Relaxed structures: TiCu

Hydrostatic pressure was applied to TiCu. The atoms and the lattice relaxed at each pressure.

TiCu (P4/nmm), at 1.5 GPa, relaxed in PBE (VASP):
{"group": "P4/nmm", "origin": 2, "cell": {"a": 3.111, "c": 5.905}, "sites": [["Cu", "2c", 0.25, 0.25, 0.8895], ["Ti", "2c", 0.25, 0.25, 0.3561]]}

TiCu (P4/nmm), at 3 GPa, relaxed in PBE (VASP):
{"group": "P4/nmm", "origin": 2, "cell": {"a": 3.099, "c": 5.886}, "sites": [["Cu", "2c", 0.25, 0.25, 0.8896], ["Ti", "2c", 0.25, 0.25, 0.3561]]}
